Relaxed structures: CrNi5

In CrNi5, a fraction x of the Cr atoms was replaced by Mo. Every composition used one cell of 12 atoms with 2 of these sites, and the atoms and the lattice relaxed.

CrMoNi10 (I4/mmm), spin-polarized, relaxed in PBEsol:
{"group": "I4/mmm", "cell": {"a": 3.501, "c": 21.193}, "sites": [["Cr", "2b", 0, 0, 0.5], ["Mo", "2a", 0, 0, 0], ["Ni", "4d", 0, 0.5, 0.25], ["Ni", "4e", 0, 0, 0.1702], ["Ni", "4e", 0, 0, 0.3302], ["Ni", "8g", 0, 0.5, 0.0876]]}

MoNi5 (P4/mmm), spin-polarized, relaxed in r2SCAN (doubtful: two programs disagree under PBEsol):
{"group": "P4/mmm", "cell": {"a": 2.534, "c": 10.616}, "sites": [["Mo", "1a", 0, 0, 0], ["Ni", "1d", 0.5, 0.5, 0.5], ["Ni", "2g", 0, 0, 0.3436], ["Ni", "2h", 0.5, 0.5, 0.1833]]}

MoNi5 (P4/mmm), spin-polarized, relaxed in PBEsol (doubtful: two programs disagree under PBEsol):
{"group": "P4/mmm", "cell": {"a": 2.531, "c": 10.493}, "sites": [["Mo", "1a", 0, 0, 0], ["Ni", "1d", 0.5, 0.5, 0.5], ["Ni", "2g", 0, 0, 0.3433], ["Ni", "2h", 0.5, 0.5, 0.1817]]}
